Ag2CdSiS3Te (Pc)

This crystal was derived from Ag2CdSiS3Te (Cm) by rearranging the Ag and Cd atoms into a pattern of space group Pc.

Structure relaxed by HSE06 in the program VASP. Relaxed separately: r2SCAN (VASP) and the machine-learned potential PET-OMat-S.

Computing times, on virtual CPUs of a shared Intel Xeon server
Method | k-points | One run
HSE06 (VASP) | 2×2×2 | 6.6 min on 12 CPUs
r2SCAN (VASP) | 4×4×4 | 4 min on 6 CPUs
PET-OMat-S | n/a | under 1 s on 1 CPU
One run is the wall time to compute the 16-atom cell from scratch, at fixed geometry with those k-points, plus any analysis of its bands, orbitals and charges, which differs between methods. Semilocal runs correct the energies, forces and stresses of HSE06 (VASP) for a coarse k-mesh, and a single run's time leaves them out.

An atom moved by 1.2 Å as the cell relaxed, so its bonds may not be those that it was built with. The cell's proportions changed by 26% as it relaxed. Spin-orbit coupling is left out of the properties listed below, though the crystal holds Te. The formation energy's elemental references include the S8 molecule. The HSE06 k-mesh is coarse, which can put its gap about 0.1 eV off.

Property | Method and value
Band gap (eV) | HSE06 gives 2.03, r2SCAN gives 1.58
Formation energy (eV/atom) | HSE06 gives −0.470, r2SCAN gives −0.467, PET-OMat-S gives −0.378
Volume per atom (Å³) | HSE06 gives 25.14, r2SCAN gives 24.79, PET-OMat-S gives 25.54
Bulk modulus (GPa) | PET-OMat-S gives 39

In HSE06 the gap is direct in this ordered cell; the valence edge is mainly Te p, S p and Ag d.

At 0 K, PET-OMat-S finds no imaginary vibration in a supercell of 32 atoms.

The crystal is monoclinic (Pc). Its primitive cell in fractional coordinates:
a, b, c = 6.676, 6.977, 8.916 Å; α, β, γ = 90°, 90°, 75.62°
Si 0.5037 0.0428 0.0056
Si 0.0037 0.5428 0.4944
S 0.1721 0.1192 0.0048
S 0.6721 0.6192 0.4952
S 0.1086 0.6339 0.2863
S 0.6136 0.1507 0.8101
S 0.1136 0.6507 0.6899
S 0.6086 0.1339 0.2137
Ag 0.5005 0.5228 0.7372
Ag 0.0005 0.0228 0.7628
Ag 0.0218 0.461 0.9077
Ag 0.5218 0.961 0.5923
Cd 0.0026 0.0123 0.2398
Cd 0.5026 0.5123 0.2602
Te 0.6261 0.6715 0.9994
Te 0.1261 0.1715 0.5006